Relaxed structures: Ta2Nb6AsP7

One point defect at a time was put into Ta2Nb6AsP7: Nb vacancy (site 4 of 4); P interstitial. The perfect cell has 32 atoms. Its lattice was held, and the atoms relaxed.

Ta2Nb6AsP7 (Amm2), relaxed in r2SCAN (our DFT code):
{"group": "Amm2", "cell": {"a": 3.355, "b": 6.683, "c": 22.996}, "sites": [["As", "2b", 0.5, 0, 0.1665], ["Nb", "2a", 0, 0, 0.2527], ["Nb", "2b", 0.5, 0, 0.3753], ["Nb", "4d", 0, 0.2426, 0.6236], ["Nb", "4e", 0.5, 0.2486, 0.9994], ["P", "2a", 0, 0, 0.0414], ["P", "2a", 0, 0, 0.5396], ["P", "2b", 0.5, 0, 0.6667], ["P", "4d", 0, 0.2493, 0.9162], ["P", "4e", 0.5, 0.2479, 0.7922], ["Ta", "2a", 0, 0, 0.7503], ["Ta", "2b", 0.5, 0, 0.8752]]}

Ta2Nb6AsP7 (Amm2), relaxed in PBEsol (our DFT code):
{"group": "Amm2", "cell": {"a": 3.335, "b": 6.651, "c": 22.692}, "sites": [["As", "2a", 0, 0, 0.1662], ["Nb", "2a", 0, 0, 0.3755], ["Nb", "2b", 0.5, 0, 0.2529], ["Nb", "4d", 0, 0.2486, 0.9995], ["Nb", "4e", 0.5, 0.2426, 0.6234], ["P", "2a", 0, 0, 0.6664], ["P", "2b", 0.5, 0, 0.0413], ["P", "2b", 0.5, 0, 0.5393], ["P", "4d", 0, 0.2485, 0.7922], ["P", "4e", 0.5, 0.2498, 0.9163], ["Ta", "2a", 0, 0, 0.8755], ["Ta", "2b", 0.5, 0, 0.7506]]}

Ta2Nb6AsP7 (Amm2), relaxed in N12 (VASP):
{"group": "Amm2", "cell": {"a": 3.31, "b": 6.597, "c": 22.458}, "sites": [["As", "2b", 0.5, 0, 0.1663], ["Nb", "2a", 0, 0, 0.253], ["Nb", "2b", 0.5, 0, 0.3755], ["Nb", "4d", 0, 0.2429, 0.6235], ["Nb", "4e", 0.5, 0.2487, 0.9996], ["P", "2a", 0, 0, 0.0413], ["P", "2a", 0, 0, 0.5393], ["P", "2b", 0.5, 0, 0.6665], ["P", "4d", 0, 0.2497, 0.9162], ["P", "4e", 0.5, 0.2484, 0.7921], ["Ta", "2a", 0, 0, 0.7505], ["Ta", "2b", 0.5, 0, 0.8755]]}

Ta2Nb6AsP7 (Amm2), relaxed in r2SCAN+rVV10+SOC (our DFT code):
{"group": "Amm2", "cell": {"a": 3.348, "b": 6.674, "c": 22.923}, "sites": [["As", "2b", 0.5, 0, 0.1664], ["Nb", "2a", 0, 0, 0.2527], ["Nb", "2b", 0.5, 0, 0.3753], ["Nb", "4d", 0, 0.2426, 0.6237], ["Nb", "4e", 0.5, 0.2486, 0.9994], ["P", "2a", 0, 0, 0.0414], ["P", "2a", 0, 0, 0.5396], ["P", "2b", 0.5, 0, 0.6667], ["P", "4d", 0, 0.2493, 0.9162], ["P", "4e", 0.5, 0.248, 0.7921], ["Ta", "2a", 0, 0, 0.7504], ["Ta", "2b", 0.5, 0, 0.8752]]}

A neutral Nb vacancy (site 4 of 4) in Ta2Nb6AsP7 (Amm2), 32-atom cell, relaxed in r2SCAN (our DFT code):
{"group": "Imm2", "cell": {"a": 6.683, "b": 6.709, "c": 22.996}, "sites": [["As", "4d", 0, 0.2442, 0.8287], ["Nb", "2b", 0, 0.5, 0.7465], ["Nb", "4c", 0.2427, 0.5, 0.3773], ["Nb", "4c", 0.2499, 0.5, 0.8749], ["Nb", "4d", 0, 0.2576, 0.6266], ["Nb", "8e", 0.2494, 0.2508, 0.0013], ["P", "2a", 0, 0, 0.4584], ["P", "2a", 0, 0, 0.9591], ["P", "2b", 0, 0.5, 0.4609], ["P", "2b", 0, 0.5, 0.9585], ["P", "4c", 0.2444, 0, 0.5848], ["P", "4c", 0.246, 0, 0.084], ["P", "4d", 0, 0.2558, 0.3335], ["P", "8e", 0.2456, 0.2522, 0.2086], ["Ta", "2a", 0, 0, 0.2494], ["Ta", "2b", 0, 0.5, 0.2486], ["Ta", "4d", 0, 0.2542, 0.1256]]}

A neutral Nb vacancy (site 4 of 4) in Ta2Nb6AsP7 (Amm2), 32-atom cell, relaxed in PBEsol (our DFT code):
{"group": "Imm2", "cell": {"a": 6.651, "b": 6.67, "c": 22.692}, "sites": [["As", "4d", 0, 0.2594, 0.8277], ["Nb", "2a", 0, 0, 0.7465], ["Nb", "4c", 0.2424, 0, 0.3777], ["Nb", "4c", 0.2495, 0, 0.875], ["Nb", "4d", 0, 0.2447, 0.6261], ["Nb", "8e", 0.249, 0.2493, 0.001], ["P", "2a", 0, 0, 0.4615], ["P", "2a", 0, 0, 0.9583], ["P", "2b", 0, 0.5, 0.4585], ["P", "2b", 0, 0.5, 0.959], ["P", "4c", 0.2441, 0.5, 0.5846], ["P", "4c", 0.2464, 0.5, 0.0842], ["P", "4d", 0, 0.2461, 0.3341], ["P", "8e", 0.2487, 0.2453, 0.209], ["Ta", "2a", 0, 0, 0.2492], ["Ta", "2b", 0, 0.5, 0.2491], ["Ta", "4d", 0, 0.2457, 0.1254]]}

A neutral Nb vacancy (site 4 of 4) in Ta2Nb6AsP7 (Amm2), 32-atom cell, relaxed in N12 (VASP):
{"group": "Imm2", "cell": {"a": 6.597, "b": 6.619, "c": 22.458}, "sites": [["As", "4d", 0, 0.2389, 0.8268], ["Nb", "2b", 0, 0.5, 0.7462], ["Nb", "4c", 0.2427, 0.5, 0.3776], ["Nb", "4c", 0.2487, 0.5, 0.8747], ["Nb", "4d", 0, 0.2552, 0.626], ["Nb", "8e", 0.2491, 0.2508, 0.0011], ["P", "2a", 0, 0, 0.4583], ["P", "2a", 0, 0, 0.959], ["P", "2b", 0, 0.5, 0.4617], ["P", "2b", 0, 0.5, 0.9582], ["P", "4c", 0.2447, 0, 0.5847], ["P", "4c", 0.246, 0, 0.0844], ["P", "4d", 0, 0.2531, 0.3342], ["P", "8e", 0.2497, 0.2556, 0.2094], ["Ta", "2a", 0, 0, 0.2493], ["Ta", "2b", 0, 0.5, 0.2494], ["Ta", "4d", 0, 0.254, 0.1255]]}

A neutral Nb vacancy (site 4 of 4) in Ta2Nb6AsP7 (Amm2), 32-atom cell, relaxed in r2SCAN+rVV10+SOC (our DFT code):
{"group": "Imm2", "cell": {"a": 6.674, "b": 6.696, "c": 22.923}, "sites": [["As", "4d", 0, 0.2565, 0.8285], ["Nb", "2a", 0, 0, 0.7464], ["Nb", "4c", 0.2429, 0, 0.3772], ["Nb", "4c", 0.2497, 0, 0.8748], ["Nb", "4d", 0, 0.2426, 0.6265], ["Nb", "8e", 0.2493, 0.2492, 0.0013], ["P", "2a", 0, 0, 0.461], ["P", "2a", 0, 0, 0.9585], ["P", "2b", 0, 0.5, 0.4584], ["P", "2b", 0, 0.5, 0.9591], ["P", "4c", 0.2445, 0.5, 0.5848], ["P", "4c", 0.2458, 0.5, 0.0841], ["P", "4d", 0, 0.2445, 0.3335], ["P", "8e", 0.2463, 0.2471, 0.2088], ["Ta", "2a", 0, 0, 0.2487], ["Ta", "2b", 0, 0.5, 0.2494], ["Ta", "4d", 0, 0.2458, 0.1257]]}

A neutral P interstitial in Ta2Nb6AsP7 (Amm2), 32-atom cell, relaxed in r2SCAN (our DFT code):
33
Lattice="0 6.6828 0 6.7095 0 0 3.3547 -3.3414 -11.4982" pbc="T T T"
P 4.738 0.03 -10.738
P 8.607 0.03 -10.738
P 5.019 3.371 -10.54
P 8.325 3.371 -10.54
P 6.672 0.03 -9.66
Nb 4.993 -1.548 -8.643
Nb 8.352 -1.548 -8.643
Nb 4.993 1.607 -8.643
Nb 8.352 1.607 -8.643
As 3.318 3.371 -7.671
As 6.672 3.371 -7.674
P 3.318 0.03 -7.613
P 6.672 0.03 -7.405
Ta 1.671 0.03 -5.672
Ta 4.964 0.03 -5.672
Nb 4.988 3.371 -5.7
Nb 8.357 3.371 -5.7
P 3.318 1.713 -4.766
P 6.672 1.701 -4.767
P 3.318 5.03 -4.766
P 6.672 5.041 -4.767
Ta 3.318 0.03 -2.898
Ta 6.672 0.03 -2.899
Nb 6.672 3.371 -2.859
Nb 3.318 3.371 -2.844
P 1.647 1.681 -1.966
P 4.988 1.681 -1.966
P 1.647 5.062 -1.966
P 4.988 5.062 -1.966
Nb 6.672 1.605 -0.085
Nb 6.672 5.137 -0.085
Nb 3.318 1.715 -0.022
Nb 3.318 5.027 -0.022

A neutral P interstitial in Ta2Nb6AsP7 (Amm2), 32-atom cell, relaxed in PBEsol (our DFT code):
33
Lattice="0 6.6512 0 6.67 0 0 3.335 -3.3256 -11.3461" pbc="T T T"
P 4.705 0.03 -10.613
P 8.56 0.03 -10.613
P 4.992 3.355 -10.399
P 8.274 3.355 -10.399
P 6.633 0.03 -9.53
Nb 4.963 -1.54 -8.532
Nb 8.303 -1.54 -8.532
Nb 4.963 1.599 -8.532
Nb 8.303 1.599 -8.532
As 3.298 3.355 -7.579
As 6.633 3.355 -7.582
P 3.298 0.03 -7.515
P 6.633 0.03 -7.296
Ta 1.667 0.03 -5.589
Ta 4.929 0.03 -5.589
Nb 4.96 3.355 -5.624
Nb 8.306 3.355 -5.624
P 3.298 1.712 -4.702
P 6.633 1.697 -4.707
P 3.298 4.998 -4.702
P 6.633 5.014 -4.707
Ta 3.298 0.03 -2.852
Ta 6.633 0.03 -2.855
Nb 3.298 3.355 -2.798
Nb 6.633 3.355 -2.814
P 1.637 1.675 -1.941
P 4.959 1.675 -1.941
P 1.637 5.036 -1.941
P 4.959 5.036 -1.941
Nb 6.633 1.588 -0.08
Nb 6.633 5.123 -0.08
Nb 3.298 1.705 -0.019
Nb 3.298 5.006 -0.019

A neutral P interstitial in Ta2Nb6AsP7 (Amm2), 32-atom cell, relaxed in N12 (VASP):
33
Lattice="0 6.5968 0 6.6194 0 0 3.3097 -3.2984 -11.229" pbc="T T T"
P 4.674 0.029 -10.507
P 8.492 0.029 -10.507
P 4.953 3.328 -10.293
P 8.213 3.328 -10.293
P 6.583 0.029 -9.429
Nb 4.922 -1.544 -8.443
Nb 8.244 -1.544 -8.443
Nb 4.922 1.603 -8.443
Nb 8.244 1.603 -8.443
As 3.273 3.328 -7.493
As 6.583 3.328 -7.499
P 3.273 0.029 -7.44
P 6.583 0.029 -7.221
Nb 4.924 3.328 -5.561
Nb 8.242 3.328 -5.561
Ta 1.656 0.029 -5.535
Ta 4.89 0.029 -5.535
P 3.273 1.698 -4.653
P 6.583 1.68 -4.662
P 3.273 4.958 -4.653
P 6.583 4.976 -4.662
Ta 3.273 0.029 -2.817
Ta 6.583 0.029 -2.824
Nb 3.273 3.328 -2.771
Nb 6.583 3.328 -2.784
P 1.623 1.66 -1.923
P 4.923 1.66 -1.923
P 1.623 4.995 -1.923
P 4.923 4.995 -1.923
Nb 6.583 1.575 -0.076
Nb 6.583 5.081 -0.076
Nb 3.273 1.68 -0.024
Nb 3.273 4.975 -0.024

A neutral P interstitial in Ta2Nb6AsP7 (Amm2), 32-atom cell, relaxed in r2SCAN+rVV10+SOC (our DFT code):
33
Lattice="0 6.6741 0 6.6962 0 0 3.3481 -3.337 -11.4616" pbc="T T T"
P 4.728 0.03 -10.705
P 8.59 0.03 -10.705
P 5.01 3.367 -10.506
P 8.308 3.367 -10.506
P 6.659 0.03 -9.628
Nb 4.983 -1.547 -8.616
Nb 8.336 -1.547 -8.616
Nb 4.983 1.606 -8.616
Nb 8.336 1.606 -8.616
As 6.659 3.367 -7.651
P 3.311 0.03 -7.588
As 3.311 3.367 -7.648
P 6.659 0.03 -7.38
Ta 1.669 0.03 -5.652
Ta 4.953 0.03 -5.652
Nb 4.978 3.367 -5.681
Nb 8.34 3.367 -5.681
P 3.311 1.711 -4.751
P 6.659 1.7 -4.752
P 3.311 5.022 -4.751
P 6.659 5.034 -4.752
Ta 3.311 0.03 -2.889
Ta 6.659 0.03 -2.89
Nb 3.311 3.367 -2.834
Nb 6.659 3.367 -2.849
P 1.644 1.678 -1.96
P 4.978 1.678 -1.96
P 1.644 5.056 -1.96
P 4.978 5.056 -1.96
Nb 6.659 1.602 -0.085
Nb 6.659 5.132 -0.085
Nb 3.311 1.714 -0.022
Nb 3.311 5.02 -0.022
